Relaxed structures: Cd5ZnSe4Te2

In Cd5ZnSe4Te2, every Zn atom was replaced by Be, Mg or Hg. Each began in the structure of Cd5ZnSe4Te2, and the atoms and the lattice relaxed within its symmetry.

Cd5ZnSe4Te2 (P3m1), relaxed in SOGGA (VASP):
{"group": "P3m1", "cell": {"a": 4.323, "c": 21.38}, "sites": [["Cd", "1a", 0, 0, 0.4834], ["Cd", "1a", 0, 0, 0.8516], ["Cd", "1c", "2/3", "1/3", 0.0141], ["Cd", "1c", "2/3", "1/3", 0.3203], ["Cd", "1c", "2/3", "1/3", 0.6682], ["Se", "1a", 0, 0, 0.2808], ["Se", "1a", 0, 0, 0.9737], ["Se", "1c", "2/3", "1/3", 0.1373], ["Se", "1c", "2/3", "1/3", 0.4435], ["Te", "1a", 0, 0, 0.6144], ["Te", "1c", "2/3", "1/3", 0.7978], ["Zn", "1a", 0, 0, 0.1666]]}

Cd5BeSe4Te2 (P3m1), unstable to distortion according to a learned potential, relaxed in SOGGA (VASP):
{"group": "P3m1", "cell": {"a": 4.268, "c": 21.267}, "sites": [["Be", "1a", 0, 0, 0.1696], ["Cd", "1a", 0, 0, 0.4816], ["Cd", "1a", 0, 0, 0.8545], ["Cd", "1c", "2/3", "1/3", 0.0199], ["Cd", "1c", "2/3", "1/3", 0.3154], ["Cd", "1c", "2/3", "1/3", 0.6686], ["Se", "1a", 0, 0, 0.273], ["Se", "1a", 0, 0, 0.9767], ["Se", "1c", "2/3", "1/3", 0.1434], ["Se", "1c", "2/3", "1/3", 0.4384], ["Te", "1a", 0, 0, 0.6122], ["Te", "1c", "2/3", "1/3", 0.7983]]}

Cd5BeSe4Te2 (P3m1), unstable to distortion according to a learned potential, relaxed in r2SCAN (VASP):
{"group": "P3m1", "cell": {"a": 4.326, "c": 21.504}, "sites": [["Be", "1a", 0, 0, 0.1711], ["Cd", "1a", 0, 0, 0.4814], ["Cd", "1a", 0, 0, 0.8542], ["Cd", "1c", "2/3", "1/3", 0.0196], ["Cd", "1c", "2/3", "1/3", 0.3153], ["Cd", "1c", "2/3", "1/3", 0.6683], ["Se", "1a", 0, 0, 0.2733], ["Se", "1a", 0, 0, 0.9765], ["Se", "1c", "2/3", "1/3", 0.143], ["Se", "1c", "2/3", "1/3", 0.4383], ["Te", "1a", 0, 0, 0.6122], ["Te", "1c", "2/3", "1/3", 0.7983]]}

Cd5MgSe4Te2 (P3m1), relaxed in PBEsol (VASP):
{"group": "P3m1", "cell": {"a": 4.391, "c": 21.43}, "sites": [["Cd", "1a", 0, 0, 0.4849], ["Cd", "1a", 0, 0, 0.8488], ["Cd", "1c", "2/3", "1/3", 0.01], ["Cd", "1c", "2/3", "1/3", 0.3234], ["Cd", "1c", "2/3", "1/3", 0.6674], ["Mg", "1a", 0, 0, 0.1652], ["Se", "1a", 0, 0, 0.2855], ["Se", "1a", 0, 0, 0.9718], ["Se", "1c", "2/3", "1/3", 0.1334], ["Se", "1c", "2/3", "1/3", 0.447], ["Te", "1a", 0, 0, 0.6163], ["Te", "1c", "2/3", "1/3", 0.7979]]}

Cd5MgSe4Te2 (P3m1), relaxed in SOGGA (VASP):
{"group": "P3m1", "cell": {"a": 4.378, "c": 21.333}, "sites": [["Cd", "1a", 0, 0, 0.4847], ["Cd", "1a", 0, 0, 0.8489], ["Cd", "1c", "2/3", "1/3", 0.0099], ["Cd", "1c", "2/3", "1/3", 0.3233], ["Cd", "1c", "2/3", "1/3", 0.6674], ["Mg", "1a", 0, 0, 0.1651], ["Se", "1a", 0, 0, 0.2857], ["Se", "1a", 0, 0, 0.972], ["Se", "1c", "2/3", "1/3", 0.1335], ["Se", "1c", "2/3", "1/3", 0.447], ["Te", "1a", 0, 0, 0.6162], ["Te", "1c", "2/3", "1/3", 0.7979]]}

Cd5HgSe4Te2 (P3m1), relaxed in SOGGA (VASP):
{"group": "P3m1", "cell": {"a": 4.39, "c": 21.539}, "sites": [["Cd", "1a", 0, 0, 0.4862], ["Cd", "1a", 0, 0, 0.8475], ["Cd", "1c", "2/3", "1/3", 0.0061], ["Cd", "1c", "2/3", "1/3", 0.3267], ["Cd", "1c", "2/3", "1/3", 0.6675], ["Hg", "1a", 0, 0, 0.1666], ["Se", "1a", 0, 0, 0.2902], ["Se", "1a", 0, 0, 0.9691], ["Se", "1c", "2/3", "1/3", 0.1285], ["Se", "1c", "2/3", "1/3", 0.4495], ["Te", "1a", 0, 0, 0.6169], ["Te", "1c", "2/3", "1/3", 0.7968]]}
